Relaxed structures: NbRhAl2

In NbRhAl2, every Rh atom was replaced by Ru or Au. Each began in the structure of NbRhAl2, and the atoms and the lattice relaxed within its symmetry.

NbRhAl2 (P4/mmm), relaxed in MS0 (VASP):
{"group": "P4/mmm", "cell": {"a": 2.937, "c": 6.881}, "sites": [["Al", "2h", 0.5, 0.5, 0.2838], ["Nb", "1a", 0, 0, 0], ["Rh", "1b", 0, 0, 0.5]]}

NbRhAl2 (P4/mmm), relaxed in revTPSS (VASP):
{"group": "P4/mmm", "cell": {"a": 2.943, "c": 6.854}, "sites": [["Al", "2h", 0.5, 0.5, 0.2829], ["Nb", "1a", 0, 0, 0], ["Rh", "1b", 0, 0, 0.5]]}

NbRhAl2 (P4/mmm), relaxed in HSE06 (our DFT code):
{"group": "P4/mmm", "cell": {"a": 2.932, "c": 6.872}, "sites": [["Al", "2h", 0.5, 0.5, 0.2841], ["Nb", "1a", 0, 0, 0], ["Rh", "1b", 0, 0, 0.5]]}

NbRhAl2 (P4/mmm), relaxed in rev-vdW-DF2 (CP2K):
{"group": "P4/mmm", "cell": {"a": 2.953, "c": 6.924}, "sites": [["Al", "2h", 0.5, 0.5, 0.2819], ["Nb", "1a", 0, 0, 0], ["Rh", "1b", 0, 0, 0.5]]}

NbRuAl2 (P4/mmm), relaxed in MS0 (VASP):
{"group": "P4/mmm", "cell": {"a": 2.972, "c": 6.761}, "sites": [["Al", "2h", 0.5, 0.5, 0.2921], ["Nb", "1a", 0, 0, 0], ["Ru", "1b", 0, 0, 0.5]]}

NbRuAl2 (P4/mmm), relaxed in revTPSS (VASP):
{"group": "P4/mmm", "cell": {"a": 2.969, "c": 6.765}, "sites": [["Al", "2h", 0.5, 0.5, 0.2904], ["Nb", "1a", 0, 0, 0], ["Ru", "1b", 0, 0, 0.5]]}

NbRuAl2 (P4/mmm), relaxed in rev-vdW-DF2 (CP2K):
{"group": "P4/mmm", "cell": {"a": 2.985, "c": 6.819}, "sites": [["Al", "2h", 0.5, 0.5, 0.2904], ["Nb", "1a", 0, 0, 0], ["Ru", "1b", 0, 0, 0.5]]}

NbAuAl2 (P4/mmm), relaxed in PBEsol (our DFT code):
{"group": "P4/mmm", "cell": {"a": 2.864, "c": 7.863}, "sites": [["Al", "2h", 0.5, 0.5, 0.2561], ["Au", "1b", 0, 0, 0.5], ["Nb", "1a", 0, 0, 0]]}

NbAuAl2 (P4/mmm), relaxed in LDA (GPAW):
{"group": "P4/mmm", "cell": {"a": 2.85, "c": 7.786}, "sites": [["Al", "2h", 0.5, 0.5, 0.2558], ["Au", "1b", 0, 0, 0.5], ["Nb", "1a", 0, 0, 0]]}

NbAuAl2 (P4/mmm), relaxed in MS0 (VASP):
{"group": "P4/mmm", "cell": {"a": 2.869, "c": 7.825}, "sites": [["Al", "2h", 0.5, 0.5, 0.2599], ["Au", "1b", 0, 0, 0.5], ["Nb", "1a", 0, 0, 0]]}

NbAuAl2 (P4/mmm), relaxed in revTPSS (VASP):
{"group": "P4/mmm", "cell": {"a": 2.874, "c": 7.859}, "sites": [["Al", "2h", 0.5, 0.5, 0.2568], ["Au", "1b", 0, 0, 0.5], ["Nb", "1a", 0, 0, 0]]}

NbAuAl2 (P4/mmm), relaxed in HSE06 (our DFT code):
{"group": "P4/mmm", "cell": {"a": 2.874, "c": 7.902}, "sites": [["Al", "2h", 0.5, 0.5, 0.2542], ["Au", "1b", 0, 0, 0.5], ["Nb", "1a", 0, 0, 0]]}

NbAuAl2 (P4/mmm), relaxed in rev-vdW-DF2 (CP2K):
{"group": "P4/mmm", "cell": {"a": 2.892, "c": 7.915}, "sites": [["Al", "2h", 0.5, 0.5, 0.2565], ["Au", "1b", 0, 0, 0.5], ["Nb", "1a", 0, 0, 0]]}

NbAuAl2 (P4/mmm), held on the lattice of NbRhAl2, relaxed in r2SCAN (our DFT code):
{"group": "P4/mmm", "cell": {"a": 2.944, "c": 6.883}, "sites": [["Al", "2h", 0.5, 0.5, 0.2635], ["Au", "1b", 0, 0, 0.5], ["Nb", "1a", 0, 0, 0]]}

NbAuAl2 (P4/mmm), held on the lattice of NbRhAl2, relaxed in PBEsol (our DFT code):
{"group": "P4/mmm", "cell": {"a": 2.931, "c": 6.86}, "sites": [["Al", "2h", 0.5, 0.5, 0.262], ["Au", "1b", 0, 0, 0.5], ["Nb", "1a", 0, 0, 0]]}

NbAuAl2 (P4/mmm), held on the lattice of NbRhAl2, relaxed in LDA (GPAW):
{"group": "P4/mmm", "cell": {"a": 2.912, "c": 6.814}, "sites": [["Al", "2h", 0.5, 0.5, 0.2614], ["Au", "1b", 0, 0, 0.5], ["Nb", "1a", 0, 0, 0]]}

NbAuAl2 (P4/mmm), held on the lattice of NbRhAl2, relaxed in MS0 (VASP):
{"group": "P4/mmm", "cell": {"a": 2.937, "c": 6.882}, "sites": [["Al", "2h", 0.5, 0.5, 0.2654], ["Au", "1b", 0, 0, 0.5], ["Nb", "1a", 0, 0, 0]]}

NbAuAl2 (P4/mmm), held on the lattice of NbRhAl2, relaxed in revTPSS (VASP):
{"group": "P4/mmm", "cell": {"a": 2.943, "c": 6.854}, "sites": [["Al", "2h", 0.5, 0.5, 0.2629], ["Au", "1b", 0, 0, 0.5], ["Nb", "1a", 0, 0, 0]]}

NbAuAl2 (P4/mmm), held on the lattice of NbRhAl2, relaxed in HSE06 (our DFT code):
{"group": "P4/mmm", "cell": {"a": 2.932, "c": 6.872}, "sites": [["Al", "2h", 0.5, 0.5, 0.2623], ["Au", "1b", 0, 0, 0.5], ["Nb", "1a", 0, 0, 0]]}

NbAuAl2 (P4/mmm), held on the lattice of NbRhAl2, relaxed in rev-vdW-DF2 (CP2K):
{"group": "P4/mmm", "cell": {"a": 2.953, "c": 6.925}, "sites": [["Al", "2h", 0.5, 0.5, 0.2626], ["Au", "1b", 0, 0, 0.5], ["Nb", "1a", 0, 0, 0]]}
